Crystal record: LaScGa4 (P6/mmm)

LaScGa4 was derived from LaScZn4 (P6/mmm) by replacing Zn by Ga.

Method
The DFT code relaxed the cell in r2SCAN, with the DFT code's soft PAW datasets, plane waves to 500 eV, Gaussian smearing of 0.1 eV. A copy was also relaxed with the hybrid HSE06.

Computing times, on virtual CPUs of a shared Intel Xeon server
Method | k-points | One run
r2SCAN | 10×10×5 | 43 s on 1 CPU
r2SCAN+SOC | 10×10×5 | 2.6 min on 1 CPU
HSE06 | 8×8×4 | 90 s on 4 CPUs
HSE12+SOC | 8×8×4 | 4.2 min on 16 CPUs
One run is the wall time to compute the 6-atom cell from scratch, at fixed geometry with those k-points, plus any analysis of its bands, orbitals and charges, which differs between methods.

A machine-learned potential finds that this structure, once disturbed, distorts and gains at least 20 meV per atom. The plasma energy is the unscreened one, from the bands' slopes on the Fermi surface, which was sampled on a fine grid of its own, and not on the k-mesh. It is not the plasmon's energy, which is shifted by transitions between bands. Among metals that have been measured, Drude fits to optical data mostly come within 10% of such values for simple and noble metals. They are up to about 40% lower for transition metals and their compounds, and lower still for strongly correlated ones. The mean over directions is a root mean square. The product ρλ of resistivity and mean free path follows from the Fermi surface alone, which was sampled on a fine grid of its own, and not on the k-mesh. It assumes one mean free path λ for all electrons, and gives neither ρ nor λ by itself. The smaller it is, the less resistivity a thin film's or wire's surfaces add. As a guide to real films it is rough: among metals that have been measured, fits to resistivity against thickness match it for some, and are larger for most, at times tenfold. The mean over directions is a harmonic one. HSE06 tends to make a metal's bands too wide and its moments too large, so a GGA is often nearer to measurement.

Structure
The crystal is hexagonal (P6/mmm). Its primitive cell in POSCAR format:
LaScGa4
1.0
4.351 0 0
-2.1755 3.7681 0
0 0 7.4405
Sc Ga La
1 4 1
Direct
0 0 0.5
0.3333 0.6667 0.2845
0.6667 0.3333 0.7155
0.6667 0.3333 0.2845
0.3333 0.6667 0.7155
0 0 0

Properties
Property | Method and value
Formation energy (eV/atom) | r2SCAN gives −0.680, HSE06 gives −0.685
Volume per atom (Å³) | r2SCAN gives 20.33, HSE06 gives 20.34
Drude plasma energy (mean over directions), in eV | r2SCAN gives 4.13
Resistivity times mean free path, ρλ (mean over directions), in 10⁻¹⁶ Ω m² | r2SCAN gives 14.8

It has no band gap in r2SCAN, and the states at the Fermi level are mainly Ga p and Sc d. It has none in HSE06 or HSE12+SOC either.

Stability
At 0 K, PBEsol in a DFT program finds no imaginary vibration at the zone centre.